Relaxed structures: Sn2GeS3Se3

In Sn2GeS3Se3, one Se atom in 12 (site 2 of 3) was replaced by Cl or Sb. All runs used one cell of 36 atoms, in which the atoms and the lattice relaxed.

Sn2GeS3Se3 (P3m1), relaxed in r2SCAN+D3(BJ) (our DFT code):
{"group": "P3m1", "cell": {"a": 3.665, "c": 18.26}, "sites": [["Ge", "1a", 0, 0, 0.6694], ["S", "1c", "2/3", "1/3", 0.0794], ["S", "1c", "2/3", "1/3", 0.4198], ["S", "1c", "2/3", "1/3", 0.7423], ["Se", "1b", "1/3", "2/3", 0.2508], ["Se", "1b", "1/3", "2/3", 0.5898], ["Se", "1b", "1/3", "2/3", 0.9104], ["Sn", "1a", 0, 0, 0.3393], ["Sn", "1a", 0, 0, 0.9988]]}

Sn2GeS3Se3 (P3m1), relaxed in rVV10 (our DFT code):
{"group": "P3m1", "cell": {"a": 3.759, "c": 17.943}, "sites": [["Ge", "1a", 0, 0, 0.3301], ["S", "1c", "2/3", "1/3", 0.2538], ["S", "1c", "2/3", "1/3", 0.5761], ["S", "1c", "2/3", "1/3", 0.9188], ["Se", "1b", "1/3", "2/3", 0.0943], ["Se", "1b", "1/3", "2/3", 0.4133], ["Se", "1b", "1/3", "2/3", 0.7516], ["Sn", "1a", 0, 0, 0.0023], ["Sn", "1a", 0, 0, 0.6597]]}

Sn2GeS3Se3 (P3m1), relaxed in LDA (VASP):
{"group": "P3m1", "cell": {"a": 3.644, "c": 17.555}, "sites": [["Ge", "1a", 0, 0, 0.6706], ["S", "1c", "2/3", "1/3", 0.0807], ["S", "1c", "2/3", "1/3", 0.4252], ["S", "1c", "2/3", "1/3", 0.7468], ["Se", "1b", "1/3", "2/3", 0.2483], ["Se", "1b", "1/3", "2/3", 0.5874], ["Se", "1b", "1/3", "2/3", 0.9038], ["Sn", "1a", 0, 0, 0.3408], ["Sn", "1a", 0, 0, 0.9963]]}

Sn2GeS3Se3 (P3m1), relaxed in SCAN+rVV10 (VASP):
{"group": "P3m1", "cell": {"a": 3.668, "c": 18.352}, "sites": [["Ge", "1a", 0, 0, 0.6707], ["S", "1c", "2/3", "1/3", 0.0794], ["S", "1c", "2/3", "1/3", 0.4179], ["S", "1c", "2/3", "1/3", 0.7435], ["Se", "1b", "1/3", "2/3", 0.2495], ["Se", "1b", "1/3", "2/3", 0.5909], ["Se", "1b", "1/3", "2/3", 0.911], ["Sn", "1a", 0, 0, 0.3377], ["Sn", "1a", 0, 0, 0.9993]]}

Sn2GeS3Se3 (P3m1), relaxed in HSE06+D3(BJ) (VASP):
{"group": "P3m1", "cell": {"a": 3.623, "c": 17.468}, "sites": [["Ge", "1a", 0, 0, 0.3305], ["S", "1c", "2/3", "1/3", 0.2554], ["S", "1c", "2/3", "1/3", 0.577], ["S", "1c", "2/3", "1/3", 0.9171], ["Se", "1b", "1/3", "2/3", 0.0929], ["Se", "1b", "1/3", "2/3", 0.4129], ["Se", "1b", "1/3", "2/3", 0.7527], ["Sn", "1a", 0, 0, 0.0008], ["Sn", "1a", 0, 0, 0.6607]]}

Cl substituting for Se (site 2 of 3) in Sn2GeS3Se3 (P3m1), 1 in 12, relaxed in r2SCAN+D3(BJ) (our DFT code):
{"group": "P3m1", "cell": {"a": 7.338, "c": 18.283}, "sites": [["Cl", "1a", 0, 0, 0.4129], ["Ge", "1b", "1/3", "2/3", 0.3351], ["Ge", "3d", 0.3463, 0.1731, 0.3273], ["S", "1c", "2/3", "1/3", 0.254], ["S", "1c", "2/3", "1/3", 0.5812], ["S", "1c", "2/3", "1/3", 0.9198], ["S", "3d", 0.1599, 0.3199, 0.2605], ["S", "3d", 0.1667, 0.3333, 0.9195], ["S", "3d", 0.1667, 0.3334, 0.5809], ["Se", "1a", 0, 0, 0.0882], ["Se", "1a", 0, 0, 0.7497], ["Se", "3d", 0.0002, 0.5001, 0.7497], ["Se", "3d", 0.0009, 0.5004, 0.0884], ["Se", "3d", 0.5025, 0.005, 0.4117], ["Sn", "1b", "1/3", "2/3", 0.6613], ["Sn", "1b", "1/3", "2/3", 0.9996], ["Sn", "3d", 0.333, 0.1665, 0], ["Sn", "3d", 0.3334, 0.1667, 0.6614]]}

Cl substituting for Se (site 2 of 3) in Sn2GeS3Se3 (P3m1), 1 in 12, relaxed in rVV10 (our DFT code):
{"group": "P3m1", "cell": {"a": 7.521, "c": 17.955}, "sites": [["Cl", "1a", 0, 0, 0.4168], ["Ge", "1b", "1/3", "2/3", 0.3363], ["Ge", "3d", 0.3458, 0.1729, 0.3267], ["S", "1c", "2/3", "1/3", 0.2503], ["S", "1c", "2/3", "1/3", 0.5773], ["S", "1c", "2/3", "1/3", 0.9174], ["S", "3d", 0.1595, 0.319, 0.2568], ["S", "3d", 0.1666, 0.3331, 0.9167], ["S", "3d", 0.167, 0.334, 0.577], ["Se", "1a", 0, 0, 0.0922], ["Se", "1a", 0, 0, 0.7524], ["Se", "3d", 0.0019, 0.501, 0.0926], ["Se", "3d", 0.5, 0.0001, 0.7526], ["Se", "3d", 0.5023, 0.0045, 0.4156], ["Sn", "1b", "1/3", "2/3", 0.6606], ["Sn", "1b", "1/3", "2/3", 0.9995], ["Sn", "3d", 0.3328, 0.1664, 0.0006], ["Sn", "3d", 0.3334, 0.1667, 0.6606]]}

Cl substituting for Se (site 2 of 3) in Sn2GeS3Se3 (P3m1), 1 in 12, relaxed in LDA (VASP):
{"group": "P3m1", "cell": {"a": 7.288, "c": 17.568}, "sites": [["Cl", "1a", 0, 0, 0.4142], ["Ge", "1b", "1/3", "2/3", 0.3336], ["Ge", "3d", 0.3462, 0.1731, 0.3275], ["S", "1c", "2/3", "1/3", 0.2504], ["S", "1c", "2/3", "1/3", 0.5764], ["S", "1c", "2/3", "1/3", 0.9168], ["S", "3d", 0.1612, 0.3224, 0.2568], ["S", "3d", 0.1665, 0.3329, 0.9162], ["S", "3d", 0.1667, 0.3334, 0.5763], ["Se", "1a", 0, 0, 0.0933], ["Se", "1a", 0, 0, 0.7532], ["Se", "3d", 0.0002, 0.5001, 0.7532], ["Se", "3d", 0.0017, 0.5008, 0.0935], ["Se", "3d", 0.501, 0.0019, 0.4152], ["Sn", "1b", "1/3", "2/3", 0.6606], ["Sn", "1b", "1/3", "2/3", 0], ["Sn", "3d", 0.3328, 0.1664, 0.001], ["Sn", "3d", 0.3334, 0.1667, 0.6608]]}

Sb substituting for Se (site 2 of 3) in Sn2GeS3Se3 (P3m1), 1 in 12, relaxed in r2SCAN+D3(BJ) (our DFT code):
{"group": "P3m1", "cell": {"a": 7.325, "c": 18.5}, "sites": [["Ge", "1b", "1/3", "2/3", 0.3296], ["Ge", "3d", 0.3325, 0.1662, 0.3247], ["S", "1c", "2/3", "1/3", 0.2565], ["S", "1c", "2/3", "1/3", 0.5842], ["S", "1c", "2/3", "1/3", 0.92], ["S", "3d", 0.1668, 0.3336, 0.9202], ["S", "3d", 0.167, 0.334, 0.5845], ["S", "3d", 0.1721, 0.3443, 0.2533], ["Sb", "1a", 0, 0, 0.4232], ["Se", "1a", 0, 0, 0.0872], ["Se", "1a", 0, 0, 0.7513], ["Se", "3d", 0.005, 0.5025, 0.4092], ["Se", "3d", 0.5002, 0.0004, 0.0871], ["Se", "3d", 0.5003, 0.0005, 0.7516], ["Sn", "1b", "1/3", "2/3", 0], ["Sn", "1b", "1/3", "2/3", 0.6647], ["Sn", "3d", 0.3335, 0.1668, 0.9998], ["Sn", "3d", 0.3336, 0.1668, 0.664]]}

Sb substituting for Se (site 2 of 3) in Sn2GeS3Se3 (P3m1), 1 in 12, relaxed in rVV10 (our DFT code):
{"group": "P3m1", "cell": {"a": 7.502, "c": 18.214}, "sites": [["Ge", "1b", "1/3", "2/3", 0.3328], ["Ge", "3d", 0.3324, 0.1662, 0.3228], ["S", "1c", "2/3", "1/3", 0.2522], ["S", "1c", "2/3", "1/3", 0.5805], ["S", "1c", "2/3", "1/3", 0.9174], ["S", "3d", 0.166, 0.332, 0.5803], ["S", "3d", 0.167, 0.334, 0.9176], ["S", "3d", 0.1709, 0.3419, 0.2499], ["Sb", "1a", 0, 0, 0.4305], ["Se", "1a", 0, 0, 0.091], ["Se", "1a", 0, 0, 0.7539], ["Se", "3d", 0, 0.5, 0.754], ["Se", "3d", 0.0017, 0.5009, 0.4137], ["Se", "3d", 0.5005, 0.0009, 0.0908], ["Sn", "1b", "1/3", "2/3", 0.0006], ["Sn", "1b", "1/3", "2/3", 0.6635], ["Sn", "3d", 0.3334, 0.1667, 0], ["Sn", "3d", 0.3337, 0.1668, 0.6633]]}

Sb substituting for Se (site 2 of 3) in Sn2GeS3Se3 (P3m1), 1 in 12, relaxed in LDA (VASP):
{"group": "P3m1", "cell": {"a": 7.269, "c": 17.805}, "sites": [["Ge", "1b", "1/3", "2/3", 0.3312], ["Ge", "3d", 0.333, 0.1665, 0.3242], ["S", "1c", "2/3", "1/3", 0.2523], ["S", "1c", "2/3", "1/3", 0.5785], ["S", "1c", "2/3", "1/3", 0.9176], ["S", "3d", 0.1665, 0.333, 0.5782], ["S", "3d", 0.167, 0.334, 0.9178], ["S", "3d", 0.171, 0.342, 0.2503], ["Sb", "1a", 0, 0, 0.4302], ["Se", "1a", 0, 0, 0.0929], ["Se", "1a", 0, 0, 0.7533], ["Se", "3d", 0.5001, 0.0003, 0.4131], ["Se", "3d", 0.5002, 0.0005, 0.7537], ["Se", "3d", 0.5004, 0.0009, 0.0927], ["Sn", "1b", "1/3", "2/3", 0.0017], ["Sn", "1b", "1/3", "2/3", 0.6628], ["Sn", "3d", 0.3335, 0.1667, 0.0011], ["Sn", "3d", 0.3337, 0.1669, 0.6621]]}

Sb substituting for Se (site 2 of 3) in Sn2GeS3Se3 (P3m1), 1 in 12, relaxed in HSE06+D3(BJ) (VASP):
{"group": "P3m1", "cell": {"a": 7.237, "c": 17.698}, "sites": [["Ge", "1b", "1/3", "2/3", 0.33], ["Ge", "3d", 0.332, 0.166, 0.3245], ["S", "1c", "2/3", "1/3", 0.2545], ["S", "1c", "2/3", "1/3", 0.5802], ["S", "1c", "2/3", "1/3", 0.9166], ["S", "3d", 0.1669, 0.3338, 0.917], ["S", "3d", 0.1673, 0.3346, 0.5808], ["S", "3d", 0.1723, 0.3445, 0.251], ["Sb", "1a", 0, 0, 0.4274], ["Se", "1a", 0, 0, 0.0907], ["Se", "1a", 0, 0, 0.7542], ["Se", "3d", 0.0055, 0.5027, 0.4123], ["Se", "3d", 0.5005, 0.001, 0.0906], ["Se", "3d", 0.5007, 0.0014, 0.7547], ["Sn", "1b", "1/3", "2/3", 0.0002], ["Sn", "1b", "1/3", "2/3", 0.6648], ["Sn", "3d", 0.3335, 0.1667, 0.9996], ["Sn", "3d", 0.3338, 0.1669, 0.6633]]}
